Relaxed structures: In2GaPAs2

In In2GaPAs2, a fraction x of the Ga atoms was replaced by Al. Every composition used one cell of 12 atoms with 2 of these sites, and the atoms and the lattice relaxed.

In2AlPAs2 (Cm), relaxed in PBEsol:
{"group": "Cm", "cell": {"a": 13.738, "b": 4.155, "c": 5.876, "beta": 115.16}, "sites": [["Al", "2a", 0.0043, 0.5, 0.7492], ["As", "2a", 0.0009, 0, 0.9756], ["As", "2a", 0.3403, 0, 0.3541], ["In", "2a", 0.1636, 0, 0.4236], ["In", "2a", 0.3316, 0.5, 0.0768], ["P", "2a", 0.1592, 0.5, 0.6707]]}
